Crystal record: LaTaC2 (R-3m)

LaTaC2 was built from YTaC2 (R-3m) by replacing Y by La.

How was it computed?
Structure relaxed by r2SCAN in a DFT program. Relaxed separately: PBEsol.

Computing times, on virtual CPUs of a shared AMD EPYC server
Method | k-points | One run
r2SCAN | 13×13×13 | 48 s on 1 CPU
PBEsol | 13×13×13 | 30 s on 1 CPU
r2SCAN+SOC | 13×13×13 | 81 s on 1 CPU
HSE12 | 11×11×11 | 32 s on 6 CPUs
HSE06 | 11×11×11 | 33 s on 6 CPUs
One run is the wall time to compute the 4-atom cell from scratch, at fixed geometry with those k-points, plus any analysis of its bands, orbitals and charges, which differs between methods.

The formation energy's elemental references include diamond-cubic C. The plasma energy is the unscreened one, from the bands' slopes on the Fermi surface, which was sampled on a fine grid of its own, and not on the k-mesh. It is not the plasmon's energy, which is shifted by transitions between bands. Among metals that have been measured, Drude fits to optical data mostly come within 10% of such values for simple and noble metals. They are up to about 40% lower for transition metals and their compounds, and lower still for strongly correlated ones. The mean over directions is a root mean square. Spin-orbit coupling can matter with Ta: in tests on metals with 5d elements, it lowered the plasma energy by 5% typically and 17% at most. The resistivity is only the part that phonons cause in a perfect, ordered crystal, by the Boltzmann equation with harmonic phonons and no thermal expansion. In tests, half of 74 compounds measured 1.1 to 2 times r2SCAN's value, or 1.2 to 2.1 times PBEsol's, in part from their defects. A quarter measured more, carbides often several times as much, and a few about a third less than was computed. Spin-orbit coupling is left out, and can matter with Ta: in tests with Ta, W, Re, Ir and Pt, leaving it out put the resistivity 4 to 36% low. The mean over directions is the inverse of the mean conductivity, and is near a polycrystal's value.

Where are the atoms?
data_LaTaC2
_symmetry_space_group_name_H-M 'R-3m'
_symmetry_Int_Tables_number 166
_cell_length_a 3.354
_cell_length_b 3.354
_cell_length_c 17.99
_cell_angle_alpha 90
_cell_angle_beta 90
_cell_angle_gamma 120
loop_
_atom_site_label
_atom_site_fract_x
_atom_site_fract_y
_atom_site_fract_z
C1 0 0 0.232
La1 0 0 0
Ta1 0 0 0.5

What does the calculation predict?
Property | r2SCAN | PBEsol
Formation energy (eV/atom) | −0.354 | −0.240
Volume per atom (Å³) | 14.60 | 14.19
Resistivity from phonons at 300 K (mean over directions), in μΩ cm | n/a | 41.3
Drude plasma energy (mean over directions), in eV | 3.09 | 2.93

It has no band gap in r2SCAN. It has none in HSE12 or HSE06 either.

What is known of its stability?
At 0 K, PBEsol finds no imaginary vibration in a supercell of 500 atoms, though the machine-learned potential PET-OMat-S finds it unstable, with imaginary vibration in a supercell of 16 atoms (down to 35i cm⁻¹).